Computed properties of HfGe2SiO8 (P2/m)

This crystal was built from HfTi2SiO8 (P2/m; itself made from TiO2 by substitution) by replacing Ti by Ge.

VASP relaxed the cell in PBEsol, with PBE PAW potentials (O, Si, Ge_d, Hf_pv), a 520 eV cutoff, Gaussian smearing of 0.02 eV. That geometry also served for LAK (VASP). A copy was also relaxed with the machine-learned potential SevenNet-l3i5.

Computing times, on virtual CPUs of a shared server
Method | k-points | One run
PBEsol (VASP) | 5×8×3 | 3.2 min on 1 CPU
LAK (VASP) | 5×8×3 | 7.2 min on 1 CPU
SevenNet-l3i5 | n/a | 1 s on 1 CPU
One run is the wall time to compute the 12-atom cell from scratch, at fixed geometry with those k-points, plus any analysis of its bands, orbitals and charges, which differs between methods.

{"space_group": "P2/m (No. 10)", "abc_angstrom": [4.444, 2.922, 9.002], "angles": [90, 90.26, 90], "sites": [["O", "2n", 0.3187, 0.5, 0.0892], ["O", "2m", 0.7938, 0, 0.1355], ["O", "2n", 0.2833, 0.5, 0.6106], ["O", "2m", 0.1885, 0, 0.3263], ["Si", "1d", 0.5, 0, 0], ["Ge", "2n", 0.0008, 0.5, 0.7696], ["Hf", "1g", 0.5, 0, 0.5]]}

Hf has 6 O at 2.02 to 2.08 Å; Si has 6 O at 1.78 to 1.85 Å; Ge has 6 O at 1.89 to 1.92 Å.

Band gap (eV): PBEsol gives 1.85, LAK gives 2.83
Formation energy (eV/atom): PBEsol gives −2.428, SevenNet-l3i5 gives −2.269
Volume per atom (Å³): PBEsol gives 9.74, SevenNet-l3i5 gives 9.96
Bulk modulus (GPa): SevenNet-l3i5 gives 226
Harmonic-mean electron mass (m_e): PBEsol gives 0.378
Harmonic-mean hole mass (m_e): PBEsol gives 1.62

In PBEsol the gap is direct; the valence edge is mainly O p; the conduction edge is mainly Hf d and Ge s.

At 0 K, SevenNet-l3i5 finds no imaginary vibration in a supercell of 48 atoms.